Relaxed structures: BiTe

The crystal structure of BiTe was changed from rocksalt to wurtzite or zinc blende. The composition was held, and the atoms and the lattice relaxed within each structure's symmetry.

BiTe (Fm-3m), relaxed in LDA (GPAW):
{"group": "Fm-3m", "cell": {"a": 6.339}, "sites": [["Bi", "4a", 0, 0, 0], ["Te", "4b", 0, 0, 0.5]]}

BiTe (Fm-3m), relaxed in rSCAN (GPAW):
{"group": "Fm-3m", "cell": {"a": 6.476}, "sites": [["Bi", "4a", 0, 0, 0], ["Te", "4b", 0, 0, 0.5]]}

BiTe (P63/mmc), unstable to distortion according to a learned potential, relaxed in r2SCAN (VASP):
{"group": "P6_3/mmc", "cell": {"a": 5.432, "c": 6.475}, "sites": [["Bi", "2d", "1/3", "2/3", 0.75], ["Te", "2c", "1/3", "2/3", 0.25]]}

BiTe (P63/mmc), unstable to distortion according to a learned potential, relaxed in PBEsol (VASP):
{"group": "P6_3/mmc", "cell": {"a": 5.379, "c": 6.404}, "sites": [["Bi", "2d", "1/3", "2/3", 0.75], ["Te", "2c", "1/3", "2/3", 0.25]]}

BiTe (P63/mmc), unstable to distortion according to a learned potential, relaxed in LDA (GPAW):
{"group": "P6_3/mmc", "cell": {"a": 5.326, "c": 6.338}, "sites": [["Bi", "2d", "1/3", "2/3", 0.75], ["Te", "2c", "1/3", "2/3", 0.25]]}

BiTe (P63/mmc), unstable to distortion according to a learned potential, relaxed in OFR2 (VASP):
{"group": "P6_3/mmc", "cell": {"a": 5.372, "c": 6.399}, "sites": [["Bi", "2d", "1/3", "2/3", 0.75], ["Te", "2c", "1/3", "2/3", 0.25]]}

BiTe (P63/mmc), unstable to distortion according to a learned potential, relaxed in rSCAN (GPAW):
{"group": "P6_3/mmc", "cell": {"a": 5.44, "c": 6.48}, "sites": [["Bi", "2d", "1/3", "2/3", 0.75], ["Te", "2c", "1/3", "2/3", 0.25]]}

BiTe (F-43m), unstable to distortion according to a learned potential, relaxed in LDA (GPAW):
{"group": "F-43m", "cell": {"a": 7.038}, "sites": [["Bi", "4a", 0, 0, 0], ["Te", "4d", 0.25, 0.25, 0.75]]}

BiTe (F-43m), unstable to distortion according to a learned potential, relaxed in OFR2 (VASP):
{"group": "F-43m", "cell": {"a": 7.105}, "sites": [["Bi", "4a", 0, 0, 0], ["Te", "4d", 0.25, 0.25, 0.75]]}

BiTe (F-43m), unstable to distortion according to a learned potential, relaxed in rSCAN (GPAW):
{"group": "F-43m", "cell": {"a": 7.196}, "sites": [["Bi", "4a", 0, 0, 0], ["Te", "4d", 0.25, 0.25, 0.75]]}
